Hexagonal W6P5N from first principles

This crystal was modelled from WN (P-6m2) by replacing 83.3% of the N by P in an ordered pattern.

VASP relaxed the cell in r2SCAN, with PBE PAW potentials (N, P, W_sv), a 520 eV cutoff, Gaussian smearing of 0.1 eV. A copy was also relaxed with PBEsol (VASP), the machine-learned potential SevenNet-l3i5 and mBEEF (VASP).

Computing times, on virtual CPUs of a shared Intel Xeon server
Method | k-points | One run
r2SCAN (VASP) | 7×7×5 | 4.9 min on 1 CPU
PBEsol (VASP) | 7×7×5 | 2.1 min on 1 CPU
rSCAN (VASP) | 7×7×5 | 4.7 min on 1 CPU
mBEEF (VASP) | 7×7×5 | 2.7 min on 2 CPUs
SevenNet-l3i5 | n/a | under 1 s on 1 CPU
One run is the wall time to compute the 12-atom cell from scratch, at fixed geometry with those k-points, plus any analysis of its bands, orbitals and charges, which differs between methods.

The formation energy's elemental references include orthorhombic P. mBEEF is a meta-GGA that was fitted to molecules, solids and adsorption together. The density of states is a broadened average over interpolated bands, and can be 20% or more from the value at the Fermi level itself.

{"space_group": "P-62m (No. 189)", "abc_angstrom": [5.515, 5.515, 6.29], "angles": [90, 90, 120], "sites": [["P", "2c", 0.3333, 0.6667, 0], ["P", "2d", 0.3333, 0.6667, 0.5], ["P", "1a", 0, 0, 0], ["N", "1b", 0, 0, 0.5], ["W", "6i", 0, 0.6802, 0.256]]}

Property | r2SCAN | PBEsol | SevenNet-l3i5 | mBEEF
Formation energy (eV/atom) | −0.255 | −0.336 | −0.296 | −0.132
Volume per atom (Å³) | 13.81 | 13.63 | 13.47 | 13.48
Bulk modulus (GPa) | n/a | n/a | 238 | n/a
Density of states within 0.4 eV of E_F (states/eV per atom) | 0.43 | 0.46 | n/a | 0.44

It has no band gap in r2SCAN, and the states at the Fermi level are mainly W d.

At 0 K, SevenNet-l3i5 finds no imaginary vibration in a supercell of 48 atoms. Its r2SCAN energy of mixing from WN and WP in the P-6m2 structure is +116 meV/atom.